Computed properties of Y6Ni2Li3CuAl6 (P-6)

Y6Ni2Li3CuAl6 was modelled from Y3NiCu2Al3 (P-62m) by replacing 75% of the Cu by Li in an ordered pattern.

The geometry is from PBEsol (Quantum ESPRESSO, 45 Ry cutoff) under symmetry constraints. Single-point runs followed with r2SCAN (GPAW). Values from the machine-learned potential PET-OMat-S follow a separate relaxation.

Computing times, on virtual CPUs of a shared Intel Xeon server
Method | k-points | One run
PBEsol (Quantum ESPRESSO) | 5×5×4 | 4 min on 8 CPUs
r2SCAN (GPAW) | 5×5×4 | not given
PET-OMat-S | n/a | under 1 s on 1 CPU
PBEsol+DMFT (w2dynamics) | 6×6×4 | not given
One run is the wall time to compute the 18-atom cell from scratch, at fixed geometry with those k-points, plus any analysis of its bands, orbitals and charges, which differs between methods. DMFT's k-points and times are for primitive cells, which can have fewer atoms, and one run covers its bands and all the iterations of its loop.

The properties listed below are for a state with no moment on Ni. The density of states is a broadened average over interpolated bands, and can be 20% or more from the value at the Fermi level itself.

The crystal is hexagonal (P-6). Its primitive cell in fractional coordinates:
a, b, c = 6.977, 6.977, 8.234 Å; α, β, γ = 90°, 90°, 120°
Al 0.9999 0.2227 0.25
Al 0.0042 0.2282 0.75
Al 0.2227 0.0001 0.25
Al 0.224 0.9958 0.75
Al 0.7773 0.7773 0.25
Al 0.7718 0.776 0.75
Ni 0 0 0.9983
Ni 0 0 0.5017
Li 0.6667 0.3333 0.25
Li 0.6667 0.3333 0.75
Li 0.3333 0.6667 0.25
Cu 0.3333 0.6667 0.75
Y 0.0045 0.6 0.9919
Y 0.0045 0.6 0.5081
Y 0.5955 0.9955 0.9919
Y 0.5955 0.9955 0.5081
Y 0.4 0.4045 0.9919
Y 0.4 0.4045 0.5081

Method | Formation energy (eV/atom) | Volume per atom (Å³) | Bulk modulus (GPa) | Density of states within 0.4 eV of E_F (states/eV per atom)
PBEsol | −0.362 | 19.29 | n/a | 0.80
PET-OMat-S | −0.370 | 19.83 | 59 | n/a
r2SCAN | n/a | n/a | n/a | 0.73

It has no band gap in PBEsol. Dynamical mean-field theory (PBEsol+DMFT in w2dynamics; U = 8.5 eV and J = 0.93 eV on Ni d) describes the paramagnet at 600 K. Such results depend on U and J. The paramagnet is a Fermi liquid. It has a mass enhancement of 1.0 and no large unscreened d moment.

At 0 K, PET-OMat-S finds no imaginary vibration at the zone centre. Its PBEsol energy of mixing from Y3NiCu2Al3 and Y3NiLi2Al3 in the P-62m structure is +3 meV/atom.